Computed properties of RuRh2Ni (P3m1)

This crystal was modelled from RuCo2Ni (P3m1; itself made from Co by substitution) by replacing Co by Rh.

Method
The geometry is from PBEsol (VASP, 450 eV cutoff) under symmetry constraints. Values from the machine-learned potential MACE-MPA-0 follow a separate relaxation.

Computing times, on virtual CPUs of a shared server
Method | k-points | One run
PBEsol (VASP) | 17×17×5 | not given
r2SCAN (GPAW) | 17×17×5 | 7.7 min on 4 CPUs
MACE-MPA-0 | n/a | under 1 s on 1 CPU
One run is the wall time to compute the 4-atom cell from scratch, at fixed geometry with those k-points, plus any analysis of its bands, orbitals and charges, which differs between methods.

The properties listed below are for a state with no moment on Ni. The plasma energy is the unscreened one, from the bands' slopes on the Fermi surface, which was sampled on a fine grid of its own, and not on the k-mesh. It is not the plasmon's energy, which is shifted by transitions between bands. Among metals that have been measured, Drude fits to optical data mostly come within 10% of such values for simple and noble metals. They are up to about 40% lower for transition metals and their compounds, and lower still for strongly correlated ones. The mean over directions is a root mean square. The product ρλ of resistivity and mean free path follows from the Fermi surface alone, which was sampled on a fine grid of its own, and not on the k-mesh. It assumes one mean free path λ for all electrons, and gives neither ρ nor λ by itself. The smaller it is, the less resistivity a thin film's or wire's surfaces add. As a guide to real films it is rough: among metals that have been measured, fits to resistivity against thickness match it for some, and are larger for most, at times tenfold. The mean over directions is a harmonic one.

Structure
The crystal is trigonal (P3m1). Its primitive cell in fractional coordinates:
a, b, c = 2.664, 2.664, 8.336 Å; α, β, γ = 90°, 90°, 120°
Rh 0.3333 0.6667 0.6164
Rh 0.6667 0.3333 0.8797
Ni 0.6667 0.3333 0.3709
Ru 0.3333 0.6667 0.133

Properties
Method | Formation energy (eV/atom) | Volume per atom (Å³) | Drude plasma energy (mean over directions), in eV | Resistivity times mean free path, ρλ (mean over directions), in 10⁻¹⁶ Ω m²
PBEsol | 0.074 | 12.81 | 6.38 | 5.13
MACE-MPA-0 | 0.071 | 13.32 | n/a | n/a

It has no band gap in PBEsol, and the states at the Fermi level are mainly Rh d and Ni d.

Stability
At 0 K, PBEsol finds no imaginary vibration at the zone centre. In PBEsol it is unstable against its elements.